Relaxed structures: CrMoN2

In CrMoN2, every Cr atom was replaced by Al or Nb. Each began in the structure of CrMoN2, and the atoms and the lattice relaxed within its symmetry.

CrMoN2 (P-3m1), unstable to distortion according to a learned potential, relaxed in r2SCAN (VASP):
{"group": "P-3m1", "cell": {"a": 2.791, "c": 5.381}, "sites": [["Cr", "1a", 0, 0, 0], ["Mo", "1b", 0, 0, 0.5], ["N", "2d", "1/3", "2/3", 0.7685]]}

AlMoN2 (P-3m1), unstable to distortion according to a learned potential, relaxed in r2SCAN (VASP):
{"group": "P-3m1", "cell": {"a": 2.833, "c": 5.286}, "sites": [["Al", "1a", 0, 0, 0], ["Mo", "1b", 0, 0, 0.5], ["N", "2d", "1/3", "2/3", 0.781]]}

AlMoN2 (P-3m1), held on the lattice of CrMoN2, relaxed in r2SCAN (VASP):
{"group": "P-3m1", "cell": {"a": 2.791, "c": 5.38}, "sites": [["Al", "1a", 0, 0, 0], ["Mo", "1b", 0, 0, 0.5], ["N", "2d", "1/3", "2/3", 0.7807]]}
